Relaxed structures: Sr2HfSnSe6

In Sr2HfSnSe6, every Sn atom was replaced by Ti or Pb. Each began in the structure of Sr2HfSnSe6, and the atoms and the lattice relaxed within its symmetry.

Sr2HfSnSe6 (P4mm), unstable to distortion according to a learned potential, relaxed in optPBE-vdW (VASP):
{"group": "P4mm", "cell": {"a": 5.239, "c": 11.043}, "sites": [["Hf", "1a", 0, 0, 0.2076], ["Se", "1a", 0, 0, 0.466], ["Se", "1a", 0, 0, 0.9796], ["Se", "2c", 0, 0.5, 0.2189], ["Se", "2c", 0, 0.5, 0.7591], ["Sn", "1a", 0, 0, 0.6997], ["Sr", "1b", 0.5, 0.5, 0.027], ["Sr", "1b", 0.5, 0.5, 0.5762]]}

Sr2HfTiSe6 (P4mm), unstable to distortion according to a learned potential, relaxed in PBEsol (VASP):
{"group": "P4mm", "cell": {"a": 5.063, "c": 10.217}, "sites": [["Hf", "1a", 0, 0, 0.2134], ["Se", "1a", 0, 0, 0.4819], ["Se", "1a", 0, 0, 0.9704], ["Se", "2c", 0, 0.5, 0.2386], ["Se", "2c", 0, 0.5, 0.7407], ["Sr", "1b", 0.5, 0.5, 0.0272], ["Sr", "1b", 0.5, 0.5, 0.548], ["Ti", "1a", 0, 0, 0.7126]]}

Sr2HfTiSe6 (P4mm), unstable to distortion according to a learned potential, relaxed in optPBE-vdW (VASP):
{"group": "P4mm", "cell": {"a": 5.137, "c": 10.437}, "sites": [["Hf", "1a", 0, 0, 0.2129], ["Se", "1a", 0, 0, 0.4839], ["Se", "1a", 0, 0, 0.973], ["Se", "2c", 0, 0.5, 0.2406], ["Se", "2c", 0, 0.5, 0.7409], ["Sr", "1b", 0.5, 0.5, 0.0234], ["Sr", "1b", 0.5, 0.5, 0.5445], ["Ti", "1a", 0, 0, 0.7113]]}

Sr2HfPbSe6 (P4mm), unstable to distortion according to a learned potential, relaxed in PBEsol (VASP):
{"group": "P4mm", "cell": {"a": 5.238, "c": 10.886}, "sites": [["Hf", "1a", 0, 0, 0.2068], ["Pb", "1a", 0, 0, 0.6969], ["Se", "1a", 0, 0, 0.4519], ["Se", "1a", 0, 0, 0.9745], ["Se", "2c", 0, 0.5, 0.2024], ["Se", "2c", 0, 0.5, 0.7726], ["Sr", "1b", 0.5, 0.5, 0.0282], ["Sr", "1b", 0.5, 0.5, 0.6037]]}

Sr2HfPbSe6 (P4mm), unstable to distortion according to a learned potential, relaxed in optPBE-vdW (VASP):
{"group": "P4mm", "cell": {"a": 5.343, "c": 11.095}, "sites": [["Hf", "1a", 0, 0, 0.2096], ["Pb", "1a", 0, 0, 0.6981], ["Se", "1a", 0, 0, 0.4529], ["Se", "1a", 0, 0, 0.9792], ["Se", "2c", 0, 0.5, 0.2037], ["Se", "2c", 0, 0.5, 0.7675], ["Sr", "1b", 0.5, 0.5, 0.0311], ["Sr", "1b", 0.5, 0.5, 0.599]]}
